Crystal record: ZrTiPd2Cu2Al2 (P-4m2)

The starting structure is a calculated one from the Open Quantum Materials Database.

We optimised the atoms and lattice with plane-wave r2SCAN in VASP, keeping the symmetry. We then ran the hybrid HSE06 (VASP) on the result. For comparison we relaxed it with the machine-learned potential SevenNet-l3i5 and r2SCAN-L (VASP).

Computing times, on virtual CPUs of a shared Intel Xeon server
Method | k-points | One run
r2SCAN (VASP) | 8×8×6 | not given
r2SCAN (GPAW) | 8×8×6 | 2.1 min on 8 CPUs
TPSS (VASP) | 8×8×6 | not given
r2SCAN-L (VASP) | 8×8×6 | not given
HSE06 (VASP) | 8×8×6 | not given
HSE12s (VASP) | 8×8×6 | not given
SevenNet-l3i5 | n/a | under 1 s on 1 CPU
One run is the wall time to compute the 8-atom cell from scratch, at fixed geometry with those k-points, plus any analysis of its bands, orbitals and charges, which differs between methods. HSE06 (VASP) takes its exact exchange from every second k-point along each axis.

HSE06 tends to make a metal's bands too wide and its moments too large, so a GGA is often nearer to measurement. r2SCAN-L is an orbital-free form of r2SCAN, which takes the density's Laplacian in place of the kinetic energy density. The density of states is a broadened average over interpolated bands, and can be 20% or more from the value at the Fermi level itself. The k-mesh alone can make changes of about 3% in the density of states, so its trend here is hardly resolved.

The crystal is tetragonal (P-4m2). Its primitive cell in fractional coordinates:
a, b, c = 4.37, 4.37, 6.301 Å; α, β, γ = 90°, 90°, 90°
Al 0.5 0.5 0
Al 0 0 0.5
Ti 0.5 0.5 0.5
Cu 0 0.5 0.7311
Cu 0.5 0 0.2689
Zr 0 0 0
Pd 0 0.5 0.2646
Pd 0.5 0 0.7354

Method | Formation energy (eV/atom) | Volume per atom (Å³) | Density of states at E_F (states/eV per atom)
r2SCAN | −0.601 | 15.04 | 0.44
HSE06 | n/a | n/a | 0.30
SevenNet-l3i5 | −0.571 | 15.33 | n/a
r2SCAN-L | −0.538 | 15.17 | 0.47

It has no band gap in r2SCAN. It has none in HSE06 or HSE12s either. The force field EAM has no result, as it relaxes the parent to another structure.

At 0 K, SevenNet-l3i5 finds it unstable, with imaginary vibration at the zone centre (down to 31i cm⁻¹).